Relaxed structures: RuAl

In RuAl, a fraction x of the Ru atoms was replaced by Co. Every composition used one cell of 8 atoms with 4 of these sites, and the atoms and the lattice relaxed.

CoRu3Al4 (Im-3m), relaxed in PBEsol (VASP):
{"group": "Im-3m", "cell": {"a": 5.892}, "sites": [["Al", "8c", 0.25, 0.25, 0.25], ["Co", "2a", 0, 0, 0], ["Ru", "6b", 0, 0, 0.5]]}
